Hexagonal Mg2Gd3Tl2 from first principles

The starting structure is that of Mg5Rh2 (P63/mmc), with the Mg on one of its sites replaced by Gd, and Rh replaced by Tl.

VASP relaxed the atoms and the lattice in PBE+U, with PBE PAW potentials (Mg, Gd, Tl_d), a 520 eV cutoff, Gaussian smearing of 0.1 eV, U = 6 eV on Gd f and 3×3×3 k-points along the computed cell's own vectors. The spins are collinear and spin–orbit coupling is left out, so no moment has an orbital part. An atom's moment is the part within a sphere round it, so the atoms' moments needn't add up to the cell's. In a test, a search of spin orders like the one below ended with antiparallel spins for three in four known antiferromagnets, and with parallel ones for seven in eight ferromagnets.

Computing times, on virtual CPUs of a shared server
Method | k-points | Work | Runs | Total CPU time
PBE+U (VASP) | 3×3×3 | 1 cell of 28 atoms, relaxed | 8 | 26 h
A total includes any relaxation, mostly from another method's geometry, and further runs for band edges, spin states, other properties or references, whose cells and meshes can differ.

The PBE+U formation energy is against the pure elements, each relaxed by the same method, and has no fitted corrections. In a test on known compounds, such values lay typically 0.05 eV per atom from measured enthalpies, and over 0.18 in one case of ten. It doesn't show whether the crystal is stable against other compounds.

The crystal is hexagonal (P63/mmc). Its 28-atom cell in extended XYZ format, in Å:
28
Lattice="9.756 0 0 -4.878 8.4489 0 0 0 9.7868" pbc="T T T"
Mg 0 0 0
Mg 0 0 4.893
Mg 0 7.931 2.447
Mg 2.887 3.966 7.34
Mg 6.869 3.966 7.34
Mg -1.991 4.483 2.447
Mg 1.991 4.483 2.447
Mg 4.878 0.518 7.34
Gd 0 3.358 9.33
Gd 6.848 1.679 4.437
Gd 2.908 1.679 4.437
Gd 1.97 6.77 9.33
Gd -1.97 6.77 9.33
Gd 4.878 5.091 0.457
Gd 6.848 1.679 0.457
Gd 4.878 5.091 4.437
Gd 2.908 1.679 0.457
Gd 1.97 6.77 5.35
Gd 0 3.358 5.35
Gd -1.97 6.77 5.35
Tl 0 5.633 7.34
Tl 4.878 2.816 2.447
Tl 0 2.069 2.447
Tl 7.964 1.034 7.34
Tl 1.792 1.034 7.34
Tl 3.086 7.414 2.447
Tl -3.086 7.414 2.447
Tl 4.878 6.38 7.34

Spin moments in μB, in the same order of atoms:
PBE+U: 0.00 0.00 0.00 0.00 0.00 0.00 0.00 0.00 7.04 −7.04 −7.04 7.04 7.04 7.04 7.04 −7.04 7.04 −7.04 −7.04 −7.04 0.00 0.00 0.00 0.00 0.00 0.00 0.00 0.00

Property | Method and value
Net spin moment of the 28-atom cell | PBE+U gives 0.00 μB
Formation energy | PBE+U gives −0.153 eV/atom
Volume | PBE+U gives 28.81 Å³ per atom

In PBE+U the state given has antiparallel spins that cancel, and no gap or one of under 0.1 eV. Its spins started with sizes of 7 μB on Gd. The crystal was first relaxed from a start with parallel spins, and two other patterns of signs were then tried at that geometry. The lower lay 2 meV per atom of Gd below the first state, so it was relaxed in its turn and is the one given. The first had parallel spins, with a net moment of 90.30 μB for this cell. So small a difference leaves the true order open. The relaxation kept the symmetry of the atoms and their starting spins. Any distortions of under 0.02 Å were then averaged out.